Relaxed structures from a DFT study of Ir on In's site in In2O3 (Ia-3)

They can include metastable forms and reference structures, such as a clean host or a free molecule. Learned potentials proposed many of the starting structures, and made any amorphous part.

A periodic cell (In31IrO48, charge +2, net moment 2 μB), relaxed in HSE06:
80
Lattice="0 0 -10.1568 0 10.1568 0 10.1568 0 0" pbc="T T T"
In 7.601 2.2 -10.13
In 2.541 2.887 -10.126
O 8.831 8.917 -9.317
O 3.674 1.352 -9.2
O 6.511 3.75 -9.182
O 1.402 6.505 -9.183
O 9.3 1.299 -8.885
O 1.207 9.386 -8.889
O 0.957 3.689 -8.808
O 8.797 6.101 -8.759
O 6.043 6.531 -8.832
O 4.018 8.757 -8.806
O 6.448 0.983 -8.741
O 3.728 4.118 -8.73
In 10.137 7.597 -7.955
In 5.083 2.565 -7.95
In 2.898 0.045 -7.611
In 2.203 5.093 -7.6
In 7.269 5.1 -7.614
In 7.957 10.155 -7.612
In 0.029 2.543 -7.273
In 5.053 7.618 -7.28
O 1.352 0.953 -6.489
O 8.825 4.109 -6.525
O 3.731 6.061 -6.495
O 9.182 8.738 -6.466
O 6.414 9.184 -6.518
O 4.115 1.435 -6.422
O 6.057 3.665 -6.423
O 0.97 6.511 -6.422
O 8.754 1.352 -6.103
O 6.489 6.424 -6.062
O 3.631 8.831 -6.053
O 1.428 3.73 -6.047
In 5.077 0 -5.081
In 10.155 0 -5.081
In 2.557 2.208 -5.069
In 7.616 2.88 -5.099
In 5.077 5.078 -5.081
In 10.155 5.078 -5.081
In 2.538 7.276 -5.063
In 7.597 7.948 -5.092
O 6.523 1.325 -4.109
O 3.666 3.732 -4.1
O 8.726 6.425 -4.115
O 1.4 8.803 -4.059
O 0.972 1.418 -3.695
O 9.185 3.645 -3.739
O 6.423 4.095 -3.667
O 4.097 6.491 -3.739
O 6.04 8.72 -3.74
O 8.802 9.202 -3.673
O 3.74 0.972 -3.644
O 1.329 6.047 -3.637
In 5.101 2.538 -2.882
In 10.125 7.613 -2.889
In 7.95 5.063 -2.562
In 7.256 10.111 -2.551
In 2.198 0.001 -2.55
In 2.885 5.056 -2.548
In 0.017 2.559 -2.207
In 5.071 7.591 -2.212
O 6.136 1.399 -1.355
O 1.356 4.055 -1.403
O 6.426 6.038 -1.431
O 9.197 6.467 -1.354
O 3.706 9.174 -1.421
O 8.947 0.77 -1.273
O 4.111 3.625 -1.331
O 0.854 8.858 -1.277
O 8.752 3.652 -0.979
O 3.643 6.407 -0.979
O 6.481 8.804 -0.962
O 1.324 1.24 -0.845
Ir -0.001 0.001 -0.002
In 5.077 0 -0.003
In 5.077 5.078 -0.003
In 10.155 5.078 -0.003
In 7.614 7.269 -0.035
In 2.553 7.956 -0.032

A periodic cell (In31IrO48, charge +1, net moment 1 μB), relaxed in HSE06:
80
Lattice="0 0 -10.1568 0 10.1568 0 10.1568 0 0" pbc="T T T"
In 2.531 2.875 -10.136
O 8.87 8.876 -9.295
O 3.67 1.344 -9.203
O 6.512 3.731 -9.189
O 1.427 6.424 -9.182
O 9.302 1.321 -8.922
O 0.958 3.66 -8.811
O 8.807 6.098 -8.751
O 6.053 6.516 -8.827
O 4.077 8.745 -8.809
O 1.29 9.251 -8.825
O 6.461 0.967 -8.74
O 3.733 4.104 -8.733
In 5.088 2.545 -7.96
In 0.022 7.618 -7.971
In 2.873 0.013 -7.631
In 2.204 5.079 -7.607
In 7.278 5.091 -7.624
In 7.97 10.141 -7.623
In 0.025 2.527 -7.285
In 5.066 7.614 -7.277
O 1.347 0.957 -6.488
O 8.826 4.102 -6.527
O 3.736 6.053 -6.497
O 9.179 8.739 -6.453
O 6.419 9.181 -6.513
O 4.109 1.42 -6.431
O 6.056 3.659 -6.427
O 0.974 6.511 -6.416
O 8.747 1.349 -6.11
O 6.497 6.42 -6.058
O 3.636 8.82 -6.051
O 1.426 3.729 -6.05
In 2.552 2.199 -5.076
In 7.617 2.881 -5.1
In 0 5.077 -5.081
In 5.079 5.077 -5.082
In 2.54 7.273 -5.062
In 7.605 7.955 -5.087
In 0 10.155 -5.081
In 5.079 10.155 -5.082
O 6.521 1.333 -4.112
O 3.66 3.734 -4.105
O 8.731 6.425 -4.112
O 1.41 8.805 -4.052
O 0.978 1.415 -3.709
O 9.183 3.643 -3.746
O 6.422 4.101 -3.665
O 4.102 6.494 -3.735
O 6.048 8.733 -3.731
O 8.81 9.197 -3.674
O 3.738 0.973 -3.649
O 1.33 6.051 -3.635
In 5.092 2.539 -2.886
In 10.132 7.627 -2.877
In 7.954 5.075 -2.555
In 2.187 0.013 -2.539
In 2.879 5.063 -2.539
In 7.284 10.141 -2.532
In 10.135 2.535 -2.191
In 5.069 7.609 -2.203
O 6.08 1.409 -1.353
O 1.35 4.056 -1.412
O 6.424 6.05 -1.429
O 9.2 6.495 -1.351
O 3.696 9.187 -1.423
O 8.867 0.902 -1.338
O 4.104 3.638 -1.335
O 0.856 8.834 -1.24
O 8.73 3.73 -0.98
O 3.647 6.422 -0.974
O 6.488 8.809 -0.96
O 1.289 1.279 -0.867
Ir 0 0 -0.003
In 7.622 2.188 -0.007
In 0 5.077 -0.003
In 5.079 5.076 -0.003
In 7.627 7.279 -0.025
In 2.535 7.965 0.001
In 5.079 10.155 -0.003

A periodic cell (In31IrO48), relaxed in HSE06:
80
Lattice="0 0 -10.1568 0 10.1568 0 10.1568 0 0" pbc="T T T"
In 2.513 2.858 -10.154
In 7.633 2.18 -10.145
O 3.655 1.341 -9.201
O 6.506 3.734 -9.187
O 1.427 6.418 -9.188
O 8.817 8.861 -9.232
O 9.228 1.341 -8.863
O 0.957 3.656 -8.818
O 6.053 6.515 -8.822
O 4.079 8.738 -8.814
O 1.293 9.229 -8.821
O 6.418 0.971 -8.731
O 3.727 4.1 -8.74
O 8.81 6.076 -8.741
In 5.077 2.541 -7.964
In 0.013 7.633 -7.979
In 2.856 0.004 -7.645
In 2.194 5.078 -7.618
In 7.274 5.087 -7.623
In 7.976 10.142 -7.636
In 0.004 2.514 -7.3
In 5.068 7.62 -7.278
O 1.34 0.958 -6.503
O 8.818 4.103 -6.517
O 3.734 6.05 -6.502
O 6.421 9.184 -6.509
O 4.099 1.418 -6.431
O 6.049 3.657 -6.424
O 0.971 6.506 -6.424
O 9.184 8.728 -6.421
O 8.737 1.345 -6.079
O 1.418 3.729 -6.059
O 6.498 6.421 -6.052
O 3.64 8.819 -6.057
In 5.077 -0.001 -5.081
In 10.155 0 -5.081
In 2.539 2.195 -5.081
In 7.619 2.881 -5.089
In 5.077 5.078 -5.081
In 10.156 5.078 -5.081
In 2.535 7.275 -5.072
In 7.615 7.961 -5.08
O 6.514 1.337 -4.106
O 3.656 3.735 -4.11
O 8.737 6.428 -4.103
O 1.417 8.811 -4.083
O 3.734 0.972 -3.653
O 0.97 1.428 -3.74
O 9.183 3.65 -3.737
O 6.42 4.107 -3.66
O 4.106 6.499 -3.738
O 6.055 8.737 -3.731
O 8.815 9.198 -3.659
O 1.336 6.054 -3.644
In 5.086 2.536 -2.884
In 10.151 7.642 -2.86
In 2.179 0.014 -2.526
In 2.88 5.069 -2.539
In 7.96 5.078 -2.543
In 7.297 10.151 -2.518
In 10.141 2.522 -2.183
In 5.077 7.616 -2.198
O 1.344 4.08 -1.421
O 6.427 6.056 -1.421
O 3.737 9.185 -1.431
O 8.86 0.927 -1.343
O 6.075 1.418 -1.348
O 4.102 3.641 -1.34
O 9.197 6.5 -1.343
O 0.926 8.818 -1.297
O 8.727 3.738 -0.974
O 3.649 6.421 -0.975
O 6.499 8.815 -0.961
O 1.339 1.295 -0.93
In 5.077 0 -0.003
Ir 10.154 0.003 -0.002
In 5.077 5.078 -0.002
In 10.156 5.078 -0.003
In 7.641 7.299 -0.007
In 2.522 7.976 -0.017

A periodic cell (In31IrO48, charge +4), relaxed in HSE06:
80
Lattice="0 0 -10.1568 0 10.1568 0 10.1568 0 0" pbc="T T T"
In 5.083 0.006 -10.151
In 0.005 5.084 -10.15
In 5.087 5.085 -10.152
Ir 0.02 0.012 -10.145
In 7.544 2.264 -10.089
In 2.568 2.927 -10.1
O 8.903 8.898 -9.286
O 3.677 1.364 -9.194
O 6.498 3.788 -9.162
O 1.368 6.623 -9.158
O 9.286 1.313 -8.933
O 1.16 9.693 -8.906
O 0.966 3.73 -8.791
O 8.772 6.063 -8.775
O 6.035 6.56 -8.832
O 3.96 8.778 -8.789
O 6.451 1.002 -8.735
O 3.73 4.143 -8.714
In 5.077 2.599 -7.931
In 10.05 7.494 -7.885
In 7.948 0.013 -7.595
In 2.219 5.096 -7.559
In 7.255 5.109 -7.588
In 2.985 0.086 -7.538
In 0.043 2.568 -7.254
In 5.05 7.619 -7.268
O 1.365 0.941 -6.491
O 8.83 4.12 -6.52
O 3.731 6.078 -6.475
O 9.187 8.743 -6.464
O 6.417 9.19 -6.522
O 4.139 1.47 -6.393
O 6.06 3.677 -6.417
O 0.976 6.493 -6.403
O 8.777 1.36 -6.116
O 6.487 6.432 -6.06
O 1.437 3.72 -6.027
O 3.649 8.84 -6.024
In 0.003 0.005 -5.071
In 5.084 0.007 -5.076
In 7.618 2.887 -5.11
In 0.005 5.089 -5.076
In 5.084 5.085 -5.074
In 7.592 7.948 -5.098
In 2.577 2.223 -5.05
In 2.549 7.283 -5.039
O 6.518 1.331 -4.123
O 3.681 3.737 -4.087
O 8.73 6.453 -4.118
O 1.391 8.809 -4.03
O 6.027 8.698 -3.758
O 0.978 1.423 -3.665
O 9.19 3.683 -3.748
O 6.437 4.093 -3.672
O 4.108 6.493 -3.732
O 3.75 0.98 -3.627
O 1.338 6.05 -3.628
O 8.805 9.231 -3.644
In 5.119 2.551 -2.878
In 10.125 7.602 -2.891
In 2.915 5.061 -2.56
In 7.947 5.081 -2.591
In 2.227 10.148 -2.555
In 7.175 10.081 -2.609
In 0.119 2.689 -2.27
In 5.092 7.568 -2.217
O 6.206 1.391 -1.357
O 1.399 4.104 -1.371
O 6.444 6.03 -1.431
O 9.205 6.44 -1.355
O 3.719 9.164 -1.412
O 4.135 3.61 -1.315
O 8.985 0.435 -1.209
O 0.889 8.867 -1.21
O 8.806 3.535 -0.99
O 3.673 6.38 -0.985
O 6.486 8.805 -0.953
O 1.266 1.266 -0.841
In 2.626 7.901 -0.053
In 7.606 7.253 -0.042

A periodic cell (In31IrO48, charge +4, net moment 2 μB), relaxed in HSE06:
80
Lattice="0 0 -10.1568 0 10.1568 0 10.1568 0 0" pbc="T T T"
In 7.589 2.205 -10.154
In 2.55 2.908 -10.1
O 8.87 8.939 -9.392
O 3.69 1.362 -9.202
O 6.509 3.742 -9.163
O 1.411 6.503 -9.184
O 9.387 1.284 -8.939
O 1.217 9.39 -8.873
O 0.956 3.695 -8.795
O 8.799 6.131 -8.773
O 6.045 6.524 -8.827
O 4.025 8.767 -8.806
O 6.497 0.98 -8.747
O 3.736 4.129 -8.723
In 5.08 2.566 -7.954
In -0.001 7.587 -7.949
In 7.943 0.001 -7.585
In 2.906 0.054 -7.604
In 2.21 5.093 -7.587
In 7.296 5.113 -7.63
In 0.052 2.557 -7.251
In 5.031 7.616 -7.287
O 1.363 0.958 -6.468
O 8.824 4.112 -6.528
O 3.734 6.062 -6.475
O 9.175 8.75 -6.505
O 6.409 9.158 -6.512
O 4.135 1.443 -6.425
O 6.06 3.694 -6.427
O 0.973 6.509 -6.417
O 8.766 1.359 -6.129
O 6.476 6.417 -6.064
O 1.437 3.733 -6.026
O 3.625 8.834 -6.047
In 5.077 0 -5.081
In 10.155 0 -5.081
In 2.559 2.205 -5.072
In 7.629 2.875 -5.096
In 5.077 5.078 -5.081
In 10.156 5.078 -5.081
In 2.525 7.281 -5.066
In 7.595 7.951 -5.09
O 6.529 1.322 -4.114
O 3.678 3.739 -4.098
O 8.717 6.423 -4.136
O 1.388 8.797 -4.032
O 0.98 1.407 -3.657
O 9.181 3.647 -3.745
O 6.42 4.094 -3.686
O 4.094 6.462 -3.734
O 6.019 8.713 -3.737
O 8.791 9.198 -3.693
O 3.746 0.999 -3.649
O 1.331 6.044 -3.634
In 5.123 2.54 -2.874
In 10.102 7.599 -2.91
In 7.945 5.063 -2.574
In 7.248 10.102 -2.558
In 2.211 10.156 -2.576
In 2.859 5.043 -2.532
In 10.155 2.569 -2.213
In 5.074 7.59 -2.207
O 6.129 1.389 -1.356
O 1.355 4.025 -1.389
O 6.418 6.027 -1.438
O 9.199 6.461 -1.367
O 3.657 9.176 -1.414
O 8.937 0.766 -1.288
O 4.11 3.632 -1.335
O 0.767 8.873 -1.223
O 8.743 3.653 -0.977
O 3.646 6.414 -0.999
O 6.465 8.794 -0.96
O 1.284 1.217 -0.77
In 7.605 7.248 -0.061
In 5.077 0 -0.002
Ir 10.155 -0.001 -0.002
In 5.077 5.078 -0.003
In 10.156 5.078 -0.003
In 2.565 7.951 -0.007

A periodic cell (In31IrO48, charge +4), relaxed in DD-RSH-CAM:
80
Lattice="0 0 -10.1568 0 10.1568 0 10.1568 0 0" pbc="T T T"
Ir 0.01 0.016 -10.152
In 5.084 0.006 -10.152
In 5.086 5.089 -10.151
In 7.537 2.275 -10.088
In 2.574 2.936 -10.096
In 0.007 5.085 -10.149
O 8.934 8.875 -9.257
O 3.683 1.373 -9.191
O 6.484 3.784 -9.157
O 1.36 6.63 -9.153
O 9.277 1.303 -8.943
O 1.157 9.748 -8.945
O 0.969 3.735 -8.787
O 8.759 6.052 -8.782
O 6.035 6.555 -8.827
O 3.946 8.787 -8.786
O 6.457 1.001 -8.742
O 3.727 4.144 -8.716
In 5.077 2.599 -7.93
In 10.027 7.465 -7.873
In 7.953 0.008 -7.594
In 2.22 5.095 -7.556
In 7.246 5.106 -7.585
In 3.002 0.092 -7.528
In 5.05 7.619 -7.265
In 0.046 2.572 -7.248
O 1.373 0.94 -6.492
O 8.823 4.118 -6.512
O 3.727 6.081 -6.468
O 9.181 8.741 -6.458
O 6.419 9.188 -6.518
O 4.143 1.468 -6.394
O 6.06 3.682 -6.418
O 0.975 6.479 -6.404
O 8.784 1.363 -6.125
O 6.483 6.435 -6.061
O 1.433 3.716 -6.029
O 3.658 8.837 -6.023
In 0.003 0.005 -5.073
In 5.086 0.007 -5.076
In 2.578 2.223 -5.05
In 7.618 2.889 -5.11
In 0.005 5.089 -5.075
In 5.084 5.086 -5.073
In 7.592 7.949 -5.097
In 2.55 7.281 -5.039
O 6.511 1.334 -4.123
O 3.686 3.735 -4.084
O 8.736 6.457 -4.114
O 1.385 8.806 -4.029
O 6.024 8.701 -3.756
O 0.986 1.425 -3.671
O 9.192 3.699 -3.746
O 6.442 4.091 -3.679
O 4.108 6.489 -3.728
O 8.796 9.232 -3.651
O 3.747 0.984 -3.634
O 1.345 6.053 -3.633
In 5.12 2.553 -2.881
In 10.123 7.604 -2.894
In 2.923 5.067 -2.561
In 7.946 5.085 -2.595
In 2.224 10.147 -2.562
In 7.163 10.073 -2.616
In 0.139 2.716 -2.281
In 5.092 7.571 -2.214
O 6.218 1.385 -1.362
O 1.411 4.113 -1.363
O 6.447 6.031 -1.426
O 9.204 6.434 -1.357
O 3.718 9.171 -1.406
O 4.136 3.62 -1.317
O 8.979 0.339 -1.173
O 0.916 8.873 -1.209
O 8.813 3.524 -0.993
O 3.684 6.388 -0.989
O 6.478 8.796 -0.956
O 1.223 1.286 -0.857
In 2.625 7.897 -0.06
In 7.603 7.249 -0.043

A periodic cell (In31IrO48, charge +3, net moment 3 μB), relaxed in DD-RSH-CAM:
80
Lattice="0 0 -10.1568 0 10.1568 0 10.1568 0 0" pbc="T T T"
In 2.58 7.945 -10.151
In 2.563 2.919 -10.099
O 8.888 8.932 -9.401
O 3.702 1.369 -9.2
O 6.505 3.743 -9.183
O 1.398 6.512 -9.179
O 9.396 1.267 -8.935
O 1.223 9.397 -8.891
O 6.512 0.98 -8.759
O 0.958 3.703 -8.79
O 8.79 6.128 -8.778
O 6.042 6.522 -8.831
O 4.027 8.775 -8.793
O 3.73 4.128 -8.722
In 5.094 2.577 -7.947
In 10.147 7.575 -7.948
In 7.944 0.009 -7.578
In 2.918 0.059 -7.595
In 2.211 5.095 -7.582
In 7.269 5.105 -7.615
In 5.05 7.612 -7.273
In 0.059 2.564 -7.239
O 1.368 0.959 -6.455
O 8.827 4.113 -6.525
O 3.727 6.067 -6.482
O 9.175 8.757 -6.516
O 6.413 9.181 -6.508
O 4.127 1.437 -6.428
O 6.066 3.677 -6.431
O 0.974 6.506 -6.416
O 8.774 1.366 -6.131
O 6.478 6.428 -6.07
O 1.436 3.731 -6.031
O 3.633 8.828 -6.046
In -0.001 0 -5.081
In 5.077 0 -5.081
In 2.576 2.212 -5.064
In 7.611 2.886 -5.108
In 5.077 5.078 -5.081
In 10.155 5.078 -5.081
In 2.543 7.27 -5.054
In 7.578 7.944 -5.098
O 6.521 1.328 -4.116
O 3.676 3.728 -4.092
O 8.718 6.425 -4.131
O 1.38 8.79 -4.031
O 3.742 0.976 -3.654
O 9.18 3.651 -3.746
O 6.427 4.089 -3.68
O 4.089 6.479 -3.731
O 6.027 8.72 -3.733
O 8.786 9.197 -3.706
O 0.979 1.399 -3.646
O 1.327 6.043 -3.637
In 5.104 2.544 -2.889
In 10.096 7.592 -2.923
In 7.943 5.061 -2.58
In 2.211 10.148 -2.584
In 7.236 10.097 -2.567
In 2.885 5.051 -2.547
In 0.007 2.581 -2.214
In 5.06 7.579 -2.215
O 6.127 1.381 -1.368
O 1.365 4.028 -1.384
O 6.425 6.028 -1.44
O 9.196 6.453 -1.372
O 3.643 9.176 -1.402
O 8.931 0.759 -1.271
O 4.112 3.634 -1.331
O 0.758 8.889 -1.226
O 8.756 3.644 -0.983
O 3.65 6.413 -0.978
O 6.452 8.787 -0.962
O 1.266 1.224 -0.761
In 7.591 7.237 -0.062
In 5.077 0 -0.003
Ir 10.155 -0.001 -0.002
In 7.574 2.211 -0.011
In 5.077 5.078 -0.003
In 10.155 5.078 -0.003

A periodic cell (In31IrO48, charge +2, net moment 2 μB), relaxed in DD-RSH-CAM:
80
Lattice="0 0 -10.1568 0 10.1568 0 10.1568 0 0" pbc="T T T"
In 7.598 2.197 -10.128
In 2.543 2.895 -10.121
O 8.843 8.906 -9.316
O 3.687 1.362 -9.198
O 6.504 3.745 -9.179
O 1.395 6.517 -9.181
O 9.305 1.287 -8.88
O 1.21 9.402 -8.906
O 0.958 3.7 -8.8
O 8.79 6.1 -8.768
O 6.042 6.524 -8.826
O 4.01 8.765 -8.801
O 6.458 0.981 -8.747
O 3.724 4.119 -8.734
In 5.086 2.567 -7.952
In 10.127 7.587 -7.958
In 2.912 0.056 -7.605
In 2.201 5.093 -7.597
In 7.265 5.1 -7.613
In 7.962 10.155 -7.61
In 0.034 2.544 -7.265
In 5.052 7.618 -7.276
O 1.363 0.955 -6.479
O 8.82 4.109 -6.517
O 3.725 6.063 -6.488
O 9.183 8.743 -6.475
O 6.419 9.181 -6.512
O 4.119 1.435 -6.423
O 6.059 3.672 -6.427
O 0.972 6.503 -6.427
O 8.763 1.357 -6.106
O 6.481 6.428 -6.064
O 3.639 8.826 -6.053
O 1.423 3.725 -6.045
In 5.077 0 -5.081
In 10.156 0 -5.081
In 2.56 2.206 -5.067
In 7.616 2.882 -5.101
In 5.077 5.078 -5.081
In 10.155 5.078 -5.081
In 2.538 7.274 -5.061
In 7.594 7.95 -5.095
O 6.515 1.33 -4.109
O 3.673 3.728 -4.098
O 8.73 6.431 -4.117
O 1.392 8.799 -4.056
O 0.972 1.413 -3.687
O 9.182 3.652 -3.735
O 6.429 4.093 -3.674
O 4.096 6.484 -3.734
O 6.036 8.722 -3.738
O 8.792 9.201 -3.683
O 3.736 0.975 -3.649
O 1.334 6.048 -3.645
In 5.102 2.538 -2.886
In 10.12 7.612 -2.896
In 2.192 0.001 -2.552
In 7.953 5.062 -2.565
In 7.243 10.1 -2.556
In 2.889 5.056 -2.549
In 0.027 2.569 -2.204
In 5.068 7.589 -2.21
O 6.144 1.391 -1.361
O 1.364 4.056 -1.394
O 6.431 6.037 -1.428
O 9.196 6.456 -1.362
O 3.696 9.175 -1.415
O 8.945 0.754 -1.255
O 4.112 3.632 -1.335
O 0.851 8.869 -1.282
O 8.759 3.639 -0.98
O 3.65 6.411 -0.983
O 6.468 8.794 -0.964
O 1.311 1.25 -0.845
In 5.077 0 -0.003
In 5.077 5.078 -0.003
In 10.156 5.078 -0.003
In 7.611 7.262 -0.041
In 2.557 7.959 -0.034
Ir 10.155 10.155 -0.003

A periodic cell (In31IrO48, charge +1, net moment 1 μB), relaxed in DD-RSH-CAM:
80
Lattice="0 0 -10.1568 0 10.1568 0 10.1568 0 0" pbc="T T T"
In 2.535 7.97 -10.155
In 2.531 2.878 -10.134
O 8.875 8.877 -9.296
O 3.676 1.349 -9.2
O 6.507 3.726 -9.188
O 1.42 6.433 -9.181
O 9.301 1.311 -8.917
O 0.961 3.668 -8.806
O 8.803 6.1 -8.758
O 6.055 6.509 -8.823
O 4.073 8.752 -8.805
O 1.292 9.254 -8.83
O 6.466 0.97 -8.746
O 3.729 4.103 -8.738
In 5.088 2.546 -7.96
In 0.019 7.62 -7.976
In 2.876 0.015 -7.629
In 2.202 5.081 -7.608
In 7.276 5.09 -7.624
In 7.972 10.146 -7.622
In 0.027 2.53 -7.282
In 5.067 7.614 -7.276
O 1.351 0.96 -6.481
O 8.822 4.101 -6.52
O 3.732 6.055 -6.492
O 9.178 8.746 -6.46
O 6.425 9.18 -6.508
O 4.107 1.416 -6.434
O 6.058 3.665 -6.431
O 0.974 6.506 -6.422
O 8.755 1.354 -6.111
O 1.421 3.727 -6.052
O 6.491 6.423 -6.06
O 3.643 8.815 -6.052
In 2.551 2.199 -5.074
In 7.618 2.883 -5.098
In 0 5.077 -5.081
In 5.079 5.077 -5.082
In 2.539 7.27 -5.063
In 7.606 7.955 -5.089
In 0 10.155 -5.081
In 5.079 10.155 -5.082
O 6.514 1.338 -4.111
O 3.666 3.73 -4.102
O 8.736 6.427 -4.111
O 1.402 8.8 -4.051
O 3.733 0.974 -3.655
O 0.98 1.408 -3.703
O 9.183 3.648 -3.74
O 6.425 4.099 -3.671
O 4.099 6.488 -3.732
O 6.05 8.738 -3.728
O 8.806 9.193 -3.681
O 1.335 6.052 -3.643
In 5.091 2.539 -2.887
In 10.131 7.624 -2.88
In 7.955 5.072 -2.554
In 2.185 0.009 -2.541
In 2.881 5.064 -2.539
In 7.281 10.139 -2.534
In 10.138 2.533 -2.186
In 5.069 7.608 -2.202
O 6.083 1.402 -1.357
O 1.355 4.053 -1.405
O 6.428 6.051 -1.424
O 9.197 6.487 -1.356
O 3.691 9.184 -1.416
O 8.865 0.899 -1.333
O 4.102 3.645 -1.339
O 0.856 8.844 -1.245
O 8.737 3.721 -0.981
O 3.652 6.428 -0.974
O 6.482 8.805 -0.962
O 1.284 1.277 -0.866
Ir 0 0 -0.003
In 7.623 2.183 -0.009
In 0.001 5.077 -0.003
In 5.079 5.076 -0.003
In 7.626 7.276 -0.028
In 5.079 10.155 -0.003

A periodic cell (In31IrO48), relaxed in DD-RSH-CAM:
80
Lattice="0 0 -10.1568 0 10.1568 0 10.1568 0 0" pbc="T T T"
In 2.515 2.861 -10.152
In 7.635 2.174 -10.149
O 3.663 1.345 -9.197
O 6.502 3.728 -9.187
O 1.419 6.425 -9.186
O 8.817 8.856 -9.231
O 9.227 1.341 -8.858
O 0.961 3.664 -8.813
O 6.054 6.507 -8.817
O 4.078 8.745 -8.809
O 1.298 9.228 -8.821
O 6.424 0.973 -8.739
O 3.725 4.099 -8.744
O 8.805 6.077 -8.748
In 5.079 2.54 -7.965
In 0.01 7.636 -7.984
In 2.859 0.006 -7.643
In 2.193 5.08 -7.619
In 7.273 5.086 -7.624
In 7.981 10.146 -7.639
In 0.006 2.516 -7.298
In 5.069 7.62 -7.277
O 1.345 0.961 -6.495
O 8.813 4.102 -6.51
O 3.731 6.053 -6.496
O 6.427 9.184 -6.505
O 4.098 1.414 -6.434
O 6.051 3.663 -6.427
O 0.971 6.502 -6.43
O 9.182 8.736 -6.428
O 8.744 1.35 -6.08
O 1.414 3.726 -6.06
O 6.492 6.424 -6.055
O 3.648 8.814 -6.058
In 5.077 -0.001 -5.081
In 10.155 0 -5.081
In 2.539 2.194 -5.079
In 7.62 2.882 -5.088
In 5.077 5.078 -5.081
In 10.156 5.078 -5.081
In 2.534 7.274 -5.073
In 7.615 7.962 -5.083
O 6.506 1.342 -4.105
O 3.662 3.731 -4.107
O 8.741 6.43 -4.101
O 1.41 8.806 -4.081
O 3.728 0.972 -3.657
O 0.972 1.42 -3.734
O 9.183 3.654 -3.731
O 6.424 4.104 -3.666
O 1.341 6.055 -3.651
O 4.103 6.493 -3.734
O 6.056 8.741 -3.729
O 8.81 9.194 -3.667
In 5.085 2.535 -2.885
In 10.149 7.64 -2.862
In 2.174 0.011 -2.523
In 2.882 5.07 -2.538
In 7.961 5.076 -2.543
In 7.295 10.15 -2.52
In 10.145 2.52 -2.177
In 5.075 7.616 -2.197
O 6.076 1.41 -1.353
O 1.349 4.078 -1.413
O 6.429 6.057 -1.417
O 3.73 9.183 -1.423
O 8.855 0.928 -1.343
O 4.101 3.649 -1.345
O 9.194 6.492 -1.348
O 0.926 8.818 -1.302
O 8.735 3.731 -0.976
O 3.653 6.427 -0.975
O 6.491 8.81 -0.965
O 1.339 1.3 -0.931
In 5.077 0 -0.003
Ir 10.154 0.003 -0.002
In 5.077 5.078 -0.002
In 10.156 5.078 -0.003
In 7.639 7.296 -0.009
In 2.519 7.981 -0.013

A periodic cell (In31IrO48, charge +4, net moment 4 μB), relaxed in DD-RSH-CAM:
80
Lattice="0 0 -10.1568 0 10.1568 0 10.1568 0 0" pbc="T T T"
In 7.605 2.204 -10.131
In 2.546 2.903 -10.112
In 10.149 5.077 -10.146
In 2.578 7.969 -10.139
In 5.097 10.145 -10.137
O 8.912 8.918 -9.412
O 3.717 1.376 -9.213
O 6.497 3.738 -9.183
O 1.402 6.523 -9.178
O 9.398 1.26 -8.924
O 1.254 9.404 -8.915
O 0.96 3.709 -8.777
O 3.725 4.127 -8.771
O 8.794 6.122 -8.775
O 6.046 6.516 -8.833
O 4.042 8.778 -8.791
O 6.521 0.98 -8.741
In 5.086 2.582 -7.948
In 10.155 7.56 -7.942
In 2.924 0.047 -7.614
In 7.951 0.009 -7.569
In 2.222 5.09 -7.589
In 7.277 5.1 -7.63
In 0.044 2.561 -7.252
In 5.065 7.625 -7.284
O 1.347 0.921 -6.481
O 8.823 4.104 -6.525
O 3.744 6.062 -6.474
O 9.185 8.751 -6.525
O 6.422 9.183 -6.498
O 4.117 1.424 -6.432
O 6.053 3.689 -6.42
O 0.988 6.483 -6.413
O 8.774 1.361 -6.122
O 6.512 6.448 -6.087
O 1.451 3.713 -6.016
O 3.648 8.83 -6.036
In 5.095 0.006 -5.085
In 2.506 2.102 -5.111
In 7.604 2.873 -5.117
In 10.147 5.072 -5.081
In 5.146 5.161 -5.097
In 2.544 7.276 -5.06
In 7.596 7.953 -5.098
In 10.144 10.135 -5.082
O 3.422 3.824 -4.19
O 6.543 1.311 -4.095
O 8.71 6.414 -4.123
O 1.397 8.799 -4.028
O 0.965 1.382 -3.655
O 9.142 3.651 -3.742
O 6.34 4.071 -3.676
O 4.092 6.456 -3.72
O 6.024 8.726 -3.726
O 8.791 9.177 -3.71
O 3.754 1.092 -3.64
O 1.321 6.056 -3.638
In 10.098 7.59 -2.915
In 5.2 2.474 -2.805
In 2.213 0.007 -2.573
In 7.936 5.054 -2.574
In 2.83 5.152 -2.462
In 7.266 10.068 -2.547
In 0.007 2.584 -2.218
In 5.069 7.587 -2.209
O 4.094 3.653 -1.443
O 1.355 4.044 -1.367
O 6.427 6.021 -1.444
O 9.194 6.443 -1.371
O 3.646 9.197 -1.405
O 8.932 0.739 -1.264
O 6.168 1.353 -1.327
O 0.76 8.898 -1.241
O 8.757 3.63 -0.979
O 3.662 6.441 -0.957
O 6.458 8.776 -0.956
O 1.258 1.248 -0.781
In 7.599 7.23 -0.059
In 5.088 5.079 -0.011
Ir -0.001 10.147 -0.01
